Magnetic moments of DyNiGe (Pnma)

The starting structure is Materials Project mp-1102455.

VASP relaxed the atoms and the lattice in PBE, with PBE PAW potentials (Ni_pv, Ge_d, Dy_3), a 520 eV cutoff, Gaussian smearing of 0.1 eV and 4×6×4 k-points along the computed cell's own vectors. The spins are collinear and spin–orbit coupling is left out, so no moment has an orbital part. An atom's moment is the part within a sphere round it, so the atoms' moments needn't add up to the cell's.

Computing times, on virtual CPUs of a shared server
Method | k-points | Work | Runs | Total CPU time
PBE (VASP) | 4×6×4 | 1 cell of 12 atoms, relaxed | 5 | 6.7 h
A total includes any relaxation, mostly from another method's geometry, and further runs for band edges, spin states, other properties or references, whose cells and meshes can differ.

The 4f electrons of Dy are frozen in the core, as in Dy³⁺, so no computed moment includes theirs. By Hund's rules the free ion has 10 μB, from spin and orbit together, and a crystal's field can lower that. The PBE formation energy is against the pure elements, each relaxed by the same method, and has no fitted corrections. In a test on known compounds, such values lay typically 0.05 eV per atom from measured enthalpies, and over 0.18 in one case of ten. It doesn't show whether the crystal is stable against other compounds.

The crystal is orthorhombic, Pnma (No. 62), with a = 6.925 Å, b = 4.236 Å, c = 7.254 Å. These and the sites are of the conventional cell, and the computed one has 12 atoms.

Element | Site | Position | Spin moment in PBE, without the 4f electrons of Dy (μB)
Ni | 4c | 0.1934, 1/4, 0.0817 | 0.00
Ge | 4c | 0.3040, 1/4, 0.4112 | 0.00
Dy | 4c | 0.0090, 3/4, 0.2939 | 0.00

Net spin moment of the 12-atom cell, without the 4f electrons of Dy: PBE gives 0.00 μB
Formation energy: PBE gives −0.801 eV/atom
Volume: PBE gives 17.73 Å³ per atom

In PBE the state given has no atom with a moment of 0.1 μB or more, and no gap or one of under 0.1 eV. Its spins started with sizes of 1.5 μB on Ni. The crystal was first relaxed from a start with parallel spins, and two other patterns of signs were then tried at that geometry. Both ended with much the same moments as the first. An order that wasn't tried may lie lower. The relaxation kept the symmetry of the atoms and their starting spins. Any distortions of under 0.02 Å were then averaged out.

The measured lattice constant b is 4.271 Å at 293 K (quoted by André et al., 1992), while PBE gives 4.236 Å. The measured lattice constant a is 6.895 Å at 293 K (quoted by André et al., 1992), while PBE gives 6.925 Å. The measured lattice constant c is 7.28 Å at 293 K (quoted by André et al., 1992), while PBE gives 7.254 Å. The measured ordered moment of Dy is 7.54 μB at 2 K (André et al., 1992; it includes the orbital moment).